Orthorhombic Sr2CuPdCl8 from first principles

This crystal was derived from SrCuF4 (I4/mcm) by replacing F by Cl, then replacing 50% of the Cu by Pd in an ordered pattern.

HSE06: hybrid DFT (our DFT code), gave the structure
r2SCAN: meta-GGA DFT (our DFT code), relaxed for itself
LDA+U: plane-wave DFT (Quantum ESPRESSO; U = 5 eV on Cu 3d with ortho-atomic projectors), at the HSE06 geometry

Computing times, on virtual CPUs of a shared AMD EPYC server
Method | k-points | One run
HSE06 (our DFT code) | 5×5×5 | 73 s on 12 CPUs
r2SCAN (our DFT code) | 5×5×5 | 2.9 min on 1 CPU
LDA+U (Quantum ESPRESSO) | 5×5×5 | not given
revTPSS (VASP) | 5×5×5 | not given
TM (VASP) | 5×5×5 | not given
HSEsol (our DFT code) | 3×3×3 | 81 s on 2 CPUs
One run is the wall time to compute the 12-atom cell from scratch, at fixed geometry with those k-points, plus any analysis of its bands, orbitals and charges, which differs between methods. Semilocal runs correct the energies, forces and stresses of HSEsol (our DFT code) for a coarse k-mesh, and a single run's time leaves them out.

Bulk Sr2CuPdCl8 was computed with parallel spins. At its relaxed geometry under PBEsol, the lower of two antiparallel starts ends about 30 meV per magnetic atom lower, so the moment, gap and stability given are not the ground state's. That test may not hold for HSE06, which finds much larger moments.

data_Sr2CuPdCl8
_symmetry_space_group_name_H-M 'Fmmm'
_symmetry_Int_Tables_number 69
_cell_length_a 9.756
_cell_length_b 9.969
_cell_length_c 12.629
_cell_angle_alpha 90
_cell_angle_beta 90
_cell_angle_gamma 90
loop_
_atom_site_label
_atom_site_fract_x
_atom_site_fract_y
_atom_site_fract_z
Cl1 0.17 0 0.1275
Cl2 0 0.3352 0.127
Pd1 0 0 0
Cu1 0 0 0.5
Sr1 0.25 0.25 0.25

Band gap (eV): HSE06 gives 2.28, r2SCAN gives 0.58, LDA+U gives 0.23
Formation energy (eV/atom): HSE06 gives −1.660, r2SCAN gives −1.749
Spin moment per atom (μB): HSE06 gives 0.08, r2SCAN gives 0.08, LDA+U gives 0.08
Volume per atom (Å³): HSE06 gives 25.59, r2SCAN gives 25.26

In Quantum ESPRESSO, PBEsol converged to another spin state. PBEsol+DMFT in the program w2dynamics has no result, as its Monte Carlo chains stayed in different states.

At 0 K, HSE06 finds no imaginary vibration at the zone centre.